Relaxed structures: Sc4Ga3Si5

In Sc4Ga3Si5, every Sc atom was replaced by Ti, Zr, La or Hf. Each began in the structure of Sc4Ga3Si5, and the atoms and the lattice relaxed within its symmetry.

Sc4Ga3Si5 (Cm), relaxed in vdW-DF3-opt2 (Quantum ESPRESSO):
{"group": "Cm", "cell": {"a": 7.764, "b": 7.557, "c": 7.26, "beta": 105.44}, "sites": [["Ga", "2a", 0.3384, 0, 0.8734], ["Ga", "2a", 0.3479, 0.5, 0.8731], ["Ga", "2a", 0.4989, 0.5, 0.4982], ["Sc", "2a", 0.1676, 0.5, 0.1964], ["Sc", "2a", 0.1802, 0, 0.197], ["Sc", "4b", 0.0768, 0.2572, 0.8069], ["Si", "2a", 0.0002, 0.5, 0.5026], ["Si", "4b", 0.2532, 0.2492, 0.5084], ["Si", "4b", 0.4034, 0.2547, 0.1143]]}

Sc4Ga3Si5 (Cm), relaxed in HSE06 (our DFT code):
{"group": "Cm", "cell": {"a": 7.824, "b": 7.573, "c": 7.245, "beta": 105.03}, "sites": [["Ga", "2a", 0.3376, 0, 0.871], ["Ga", "2a", 0.3495, 0.5, 0.8716], ["Ga", "2a", 0.4956, 0.5, 0.4994], ["Sc", "2a", 0.1667, 0.5, 0.1992], ["Sc", "2a", 0.1804, 0, 0.1947], ["Sc", "4b", 0.0783, 0.2596, 0.8074], ["Si", "2a", 0.4858, 0, 0.5042], ["Si", "4b", 0.2612, 0.2429, 0.5115], ["Si", "4b", 0.4027, 0.2552, 0.111]]}

Ti4Ga3Si5 (Cm), relaxed in PBEsol (our DFT code):
{"group": "Cm", "cell": {"a": 7.172, "b": 7.26, "c": 6.944, "beta": 105.06}, "sites": [["Ga", "2a", 0.0026, 0, 0.5066], ["Ga", "2a", 0.3368, 0, 0.8718], ["Ga", "2a", 0.3492, 0.5, 0.8685], ["Si", "2a", 0.0007, 0.5, 0.5063], ["Si", "4b", 0.2497, 0.2503, 0.4995], ["Si", "4b", 0.4043, 0.253, 0.118], ["Ti", "2a", 0.169, 0.5, 0.2037], ["Ti", "2a", 0.1828, 0, 0.2053], ["Ti", "4b", 0.0755, 0.2579, 0.8014]]}

Ti4Ga3Si5 (Cm), relaxed in HSE06 (our DFT code):
{"group": "Cm", "cell": {"a": 7.2, "b": 7.275, "c": 6.989, "beta": 105.05}, "sites": [["Ga", "2a", 0.0041, 0, 0.5073], ["Ga", "2a", 0.3359, 0, 0.8722], ["Ga", "2a", 0.3503, 0.5, 0.8683], ["Si", "2a", 0.4997, 0, 0.5071], ["Si", "4b", 0.2496, 0.251, 0.4996], ["Si", "4b", 0.4036, 0.2531, 0.1159], ["Ti", "2a", 0.1681, 0.5, 0.2045], ["Ti", "2a", 0.1842, 0, 0.2067], ["Ti", "4b", 0.0756, 0.259, 0.8015]]}

Zr4Ga3Si5 (Cm), relaxed in PBEsol (our DFT code):
{"group": "Cm", "cell": {"a": 7.496, "b": 7.481, "c": 7.466, "beta": 104.59}, "sites": [["Ga", "2a", 0.0022, 0, 0.506], ["Ga", "2a", 0.3401, 0, 0.8833], ["Ga", "2a", 0.3514, 0.5, 0.8798], ["Si", "2a", 0.0002, 0.5, 0.5036], ["Si", "4b", 0.2501, 0.2499, 0.5008], ["Si", "4b", 0.4018, 0.2528, 0.1081], ["Zr", "2a", 0.1717, 0.5, 0.2073], ["Zr", "2a", 0.1818, 0, 0.2076], ["Zr", "4b", 0.0744, 0.2569, 0.7973]]}

Zr4Ga3Si5 (Cm), relaxed in HSE06 (our DFT code):
{"group": "Cm", "cell": {"a": 7.536, "b": 7.51, "c": 7.53, "beta": 104.55}, "sites": [["Ga", "2a", 0.0026, 0, 0.5067], ["Ga", "2a", 0.3397, 0, 0.8846], ["Ga", "2a", 0.3525, 0.5, 0.8804], ["Si", "2a", 0.4996, 0, 0.504], ["Si", "4b", 0.2503, 0.2497, 0.5009], ["Si", "4b", 0.4011, 0.253, 0.1057], ["Zr", "2a", 0.1714, 0.5, 0.2084], ["Zr", "2a", 0.1825, 0, 0.2083], ["Zr", "4b", 0.0744, 0.2579, 0.7971]]}

La4Ga3Si5 (Cm), relaxed in PBEsol (our DFT code):
{"group": "Cm", "cell": {"a": 8.687, "b": 8.311, "c": 8.37, "beta": 121.22}, "sites": [["Ga", "2a", 0.1557, 0, 0.5802], ["Ga", "2a", 0.3458, 0.5, 0.9165], ["Ga", "2a", 0.3466, 0, 0.9184], ["La", "2a", 0.2485, 0.5, 0.2527], ["La", "2a", 0.2526, 0, 0.2527], ["La", "4b", 0.4985, 0.2498, 0.7465], ["Si", "2a", 0.1574, 0.5, 0.58], ["Si", "4b", 0.0899, 0.2526, 0.4163], ["Si", "4b", 0.4084, 0.25, 0.0869]]}

La4Ga3Si5 (Cm), relaxed in HSE06 (our DFT code):
{"group": "Cm", "cell": {"a": 8.934, "b": 8.321, "c": 8.435, "beta": 121.92}, "sites": [["Ga", "2a", 0.1473, 0, 0.5804], ["Ga", "2a", 0.3555, 0, 0.919], ["Ga", "2a", 0.3564, 0.5, 0.9174], ["La", "2a", 0.2482, 0.5, 0.2528], ["La", "2a", 0.2527, 0, 0.2532], ["La", "4b", 0.4983, 0.2496, 0.7462], ["Si", "2a", 0.1489, 0.5, 0.5793], ["Si", "4b", 0.0971, 0.2527, 0.4157], ["Si", "4b", 0.4001, 0.2496, 0.0871]]}

Hf4Ga3Si5 (Cm), relaxed in PBEsol (our DFT code):
{"group": "Cm", "cell": {"a": 7.442, "b": 7.434, "c": 7.37, "beta": 104.68}, "sites": [["Ga", "2a", 0.0022, 0, 0.5061], ["Ga", "2a", 0.3389, 0, 0.8814], ["Ga", "2a", 0.3517, 0.5, 0.8774], ["Hf", "2a", 0.1714, 0.5, 0.2074], ["Hf", "2a", 0.1821, 0, 0.2077], ["Hf", "4b", 0.0746, 0.2579, 0.7979], ["Si", "2a", 0.0002, 0.5, 0.5039], ["Si", "4b", 0.25, 0.2499, 0.5006], ["Si", "4b", 0.4022, 0.253, 0.1095]]}

Hf4Ga3Si5 (Cm), relaxed in vdW-DF3-opt2 (Quantum ESPRESSO):
{"group": "Cm", "cell": {"a": 7.471, "b": 7.464, "c": 7.434, "beta": 104.59}, "sites": [["Ga", "2a", 0.0018, 0, 0.5059], ["Ga", "2a", 0.3394, 0, 0.8823], ["Ga", "2a", 0.3519, 0.5, 0.878], ["Hf", "2a", 0.1716, 0.5, 0.2081], ["Hf", "2a", 0.182, 0, 0.2082], ["Hf", "4b", 0.0746, 0.2578, 0.7971], ["Si", "2a", 0, 0.5, 0.5036], ["Si", "4b", 0.25, 0.2497, 0.5006], ["Si", "4b", 0.4021, 0.253, 0.1092]]}

Hf4Ga3Si5 (Cm), relaxed in HSE06 (our DFT code):
{"group": "Cm", "cell": {"a": 7.492, "b": 7.472, "c": 7.456, "beta": 104.59}, "sites": [["Ga", "2a", 0.0024, 0, 0.5067], ["Ga", "2a", 0.3386, 0, 0.8832], ["Ga", "2a", 0.3528, 0.5, 0.8785], ["Hf", "2a", 0.1712, 0.5, 0.2089], ["Hf", "2a", 0.1828, 0, 0.2088], ["Hf", "4b", 0.0746, 0.259, 0.7973], ["Si", "2a", 0.4998, 0, 0.5042], ["Si", "4b", 0.2502, 0.2497, 0.5008], ["Si", "4b", 0.4014, 0.2531, 0.1067]]}

La4Ga3Si5 (Cm), held on the lattice of Sc4Ga3Si5, relaxed in r2SCAN (our DFT code):
{"group": "Cm", "cell": {"a": 7.78, "b": 7.574, "c": 7.308, "beta": 104.97}, "sites": [["Ga", "2a", 0.0243, 0, 0.5054], ["Ga", "2a", 0.3577, 0, 0.7103], ["Ga", "2a", 0.3701, 0.5, 0.7452], ["La", "2a", 0.065, 0.5, 0.1264], ["La", "2a", 0.1011, 0, 0.1473], ["La", "4b", 0.1563, 0.253, 0.8635], ["Si", "2a", 0.0377, 0.5, 0.4994], ["Si", "4b", 0.2358, 0.2628, 0.5016], ["Si", "4b", 0.3799, 0.2633, 0.2678]]}

La4Ga3Si5 (Cm), held on the lattice of Sc4Ga3Si5, relaxed in PBEsol (our DFT code):
{"group": "Cm", "cell": {"a": 7.738, "b": 7.508, "c": 7.173, "beta": 105.65}, "sites": [["Ga", "2a", 0.0045, 0, 0.5032], ["Ga", "2a", 0.3476, 0, 0.7138], ["Ga", "2a", 0.3576, 0.5, 0.7581], ["La", "2a", 0.0931, 0.5, 0.1375], ["La", "2a", 0.1173, 0, 0.1568], ["La", "4b", 0.1441, 0.2481, 0.8568], ["Si", "2a", 0.0292, 0.5, 0.5], ["Si", "4b", 0.235, 0.2611, 0.4946], ["Si", "4b", 0.3962, 0.2567, 0.2639]]}

La4Ga3Si5 (Cm), held on the lattice of Sc4Ga3Si5, relaxed in HSE06 (our DFT code):
{"group": "Cm", "cell": {"a": 7.823, "b": 7.573, "c": 7.243, "beta": 105.05}, "sites": [["Ga", "2a", 0.0192, 0, 0.505], ["Ga", "2a", 0.3539, 0, 0.7106], ["Ga", "2a", 0.3698, 0.5, 0.7522], ["La", "2a", 0.0669, 0.5, 0.128], ["La", "2a", 0.1057, 0, 0.1523], ["La", "4b", 0.1524, 0.2535, 0.8598], ["Si", "2a", 0.0392, 0.5, 0.5015], ["Si", "4b", 0.2391, 0.2644, 0.5013], ["Si", "4b", 0.3811, 0.2637, 0.2641]]}
